Relaxed structures: BaCoSO

In BaCoSO, the spins of the Co atoms were started parallel, alternating in sign from one plane of Co to the next, or absent. Indices refer to the conventional cell of the ordered crystal (Cmcm). The atoms, the lattice and the sizes of the moments relaxed in each state.

BaCoSO (Cmcm), spins ferromagnetic, relaxed in PBEsol (VASP):
{"group": "Cmcm", "cell": {"a": 3.895, "b": 12.499, "c": 6.018}, "sites": [["Ba", "4c", 0, 0.3837, 0.25], ["Co", "4c", 0, 0.0918, 0.25], ["O", "4a", 0, 0, 0], ["S", "4c", 0, 0.3161, 0.75]]}

BaCoSO (Cmcm), spins alternating (001) planes, relaxed in PBEsol (VASP):
{"group": "Cmcm", "cell": {"a": 3.892, "b": 12.351, "c": 6.047}, "sites": [["Ba", "4c", 0, 0.115, 0.75], ["Co", "4c", 0, 0.4068, 0.75], ["O", "4b", 0, 0.5, 0], ["S", "4c", 0, 0.1818, 0.25]]}

BaCoSO (Cmcm), spins alternating (100) planes, relaxed in PBEsol (VASP):
{"group": "Cmcm", "cell": {"a": 3.897, "b": 12.487, "c": 6.008}, "sites": [["Ba", "4c", 0, 0.3844, 0.75], ["Co", "4c", 0, 0.0923, 0.75], ["O", "4a", 0, 0, 0], ["S", "4c", 0, 0.3165, 0.25]]}

BaCoSO (Cmcm), no spin, relaxed in PBEsol (VASP):
{"group": "Cmcm", "cell": {"a": 3.831, "b": 12.289, "c": 6.019}, "sites": [["Ba", "4c", 0, 0.3836, 0.25], ["Co", "4c", 0, 0.0915, 0.25], ["O", "4a", 0, 0, 0], ["S", "4c", 0, 0.3245, 0.75]]}
